Relaxed structures: MoVS2Te2

The amount of Cl in MoVS2Te2 was varied, by putting it in place of one S atom in cells of 24 and 12 atoms. In each cell the atoms and the lattice relaxed.

MoVS2Te2 (P-6m2), spin-polarized, relaxed in PBE+D3(BJ) (GPAW):
{"group": "P-6m2", "cell": {"a": 3.269, "c": 12.947}, "sites": [["Mo", "1d", "1/3", "2/3", 0.5], ["S", "2i", "2/3", "1/3", 0.3819], ["Te", "2h", "1/3", "2/3", 0.1446], ["V", "1e", "2/3", "1/3", 0]]}

Cl substituting for S in MoVS2Te2 (P-6m2), 12.5% Cl, spin-polarized, relaxed in PBE+D3(BJ) (GPAW):
{"group": "P3m1", "cell": {"a": 6.588, "c": 12.891}, "sites": [["Cl", "1a", 0, 0, 0.376], ["Mo", "1b", "1/3", "2/3", 0.5016], ["Mo", "3d", 0.341, 0.1705, 0.5009], ["S", "1a", 0, 0, 0.615], ["S", "3d", 0.0002, 0.5001, 0.3836], ["S", "3d", 0.5012, 0.0024, 0.6193], ["Te", "1b", "1/3", "2/3", 0.1438], ["Te", "1b", "1/3", "2/3", 0.8557], ["Te", "3d", 0.3333, 0.1666, 0.8558], ["Te", "3d", 0.3337, 0.1669, 0.1433], ["V", "1a", 0, 0, 0.9998], ["V", "3d", 0.0001, 0.5001, 0.9997]]}

Cl substituting for S in MoVS2Te2 (P-6m2), 25% Cl, spin-polarized, relaxed in PBE+D3(BJ) (GPAW):
12
Lattice="3.2805 0 0 -1.6403 2.841 0 0 0 26.169" pbc="T T T"
Te 0 1.894 1.756
Cl 1.64 0.947 4.967
Mo 0 1.894 6.727
S 1.64 0.947 8.193
Te 0 1.894 11.273
V 1.64 0.947 13.138
Te 0 1.894 15.005
S 1.64 0.947 18.071
Mo 0 1.894 19.597
S 1.64 0.947 21.122
Te 0 1.894 24.192
V 1.64 0.947 26.059
